IrAu2Zn5 (I4/mmm)

The starting structure is a calculated one from the Alexandria database (agm003479676).

Method
Structure relaxed by r2SCAN in our DFT code. Relaxed separately: PBEsol (our DFT code) and the machine-learned potential MACE-MPA-0.

Computing times, on virtual CPUs of a shared AMD EPYC server
Method | k-points | One run
r2SCAN (our DFT code) | 9×9×9 | 77 s on 1 CPU
r2SCAN (VASP) | 9×9×9 | not given
PBEsol (our DFT code) | 9×9×9 | 53 s on 1 CPU
r2SCAN+SOC (our DFT code) | 9×9×9 | 92 s on 2 CPUs
HSE06 (our DFT code) | 9×9×9 | 62 s on 12 CPUs
MACE-MPA-0 | n/a | under 1 s on 1 CPU
One run is the wall time to compute the 8-atom cell from scratch, at fixed geometry with those k-points, plus any analysis of its bands, orbitals and charges, which differs between methods.

The density of states is a broadened average over interpolated bands, and can be 20% or more from the value at the Fermi level itself.

Properties
Formation energy (eV/atom): r2SCAN gives −0.217, PBEsol gives −0.199, MACE-MPA-0 gives −0.198
Volume per atom (Å³): r2SCAN gives 14.65, PBEsol gives 14.42, MACE-MPA-0 gives 15.02
Bulk modulus (GPa): PBEsol gives 156, MACE-MPA-0 gives 130
Density of states at E_F (states/eV per atom): r2SCAN gives 0.25, PBEsol gives 0.27
Shear modulus (GPa): PBEsol gives 49, MACE-MPA-0 gives 37
Debye temperature from elasticity (K): PBEsol gives 266, MACE-MPA-0 gives 233
Highest phonon at Γ (cm⁻¹): PBEsol gives 197, MACE-MPA-0 gives 169

It has no band gap in r2SCAN. It has none in HSE06 either.

Stability
At 0 K, PBEsol finds no imaginary vibration at the zone centre.

Structure
{"space_group": "I4/mmm (No. 139)", "abc_angstrom": [4.017, 4.017, 14.528], "angles": [90, 90, 90], "sites": [["Zn", "2b", 0, 0, 0.5], ["Zn", "8g", 0, 0.5, 0.1182], ["Ir", "2a", 0, 0, 0], ["Au", "4e", 0, 0, 0.2469]]}